Relaxed structures: LiI

Films of LiI with (110) faces were cut to different thicknesses. Each has the bulk's composition, and bare surfaces. The in-plane lattice was held at the bulk's, and all atoms relaxed.

The (110) surface of LiI (Fm-3m), 12.8 Å film, relaxed in PBE (VASP):
12
Lattice="4.2548 0 0 0 6.0172 0 0 0 23.6369" pbc="T T F"
I 2.127 0 6.329
Li 2.127 3.009 6.886
Li 0 0 8.178
I 0 3.009 8.613
I 2.127 0 10.709
Li 2.127 3.009 11.013
Li 0 0 12.624
I 0 3.009 12.927
I 2.127 0 15.024
Li 2.127 3.009 15.459
Li 0 0 16.751
I 0 3.009 17.308

The (110) surface of LiI (Fm-3m), 17.0 Å film, relaxed in PBE (VASP):
16
Lattice="4.2548 0 0 0 6.0172 0 0 0 27.8917" pbc="T T F"
I 2.127 0 6.344
Li 2.127 3.009 6.88
Li 0 0 8.213
I 0 3.009 8.613
I 2.127 0 10.713
Li 2.127 3.009 10.944
Li 0 0 12.712
I 0 3.009 12.902
I 2.127 0 14.989
Li 2.127 3.009 15.18
Li 0 0 16.948
I 0 3.009 17.178
I 2.127 0 19.278
Li 2.127 3.009 19.679
Li 0 0 21.012
I 0 3.009 21.547
